Crystal record: NaBiOTe (P4/nmm)

NaBiOTe was modelled from AgBiOTe (P4/nmm; itself made from BiCuSeO by substitution) by replacing Ag by Na.

GPAW relaxed the cell in PBEsol, with GPAW's PBE PAW data sets, plane waves to 800 eV, Gaussian smearing of 0.1 eV. A copy was also relaxed with the machine-learned potential SevenNet-l3i5.

Computing times, on virtual CPUs of a shared server
Method | k-points | One run
PBEsol (GPAW) | 9×9×4 | 2.8 min on 4 CPUs
SevenNet-l3i5 | n/a | under 1 s on 1 CPU
One run is the wall time to compute the 8-atom cell from scratch, at fixed geometry with those k-points, plus any analysis of its bands, orbitals and charges, which differs between methods.

A machine-learned potential finds that this structure, once disturbed, distorts and gains at least 26 meV per atom. Spin-orbit coupling is left out of the properties listed below, though the crystal holds Bi and Te.

Property | Method and value
Band gap (eV) | PBEsol gives 0.19
Formation energy (eV/atom) | PBEsol gives −0.790, SevenNet-l3i5 gives −0.790
Volume per atom (Å³) | PBEsol gives 22.04, SevenNet-l3i5 gives 22.89

At 0 K, SevenNet-l3i5 finds it unstable, with imaginary vibration at the zone centre (down to 37i cm⁻¹).

Tetragonal, P4/nmm (No. 129, origin choice 1), with a = 4.168 Å, c = 10.148 Å
O 2a (0, 0, 0)
Na 2b (0, 0, 1/2)
Te 2c (0, 1/2, 0.2846)
Bi 2c (1/2, 0, 0.1134)

Bi has 4 O at 2.38 Å.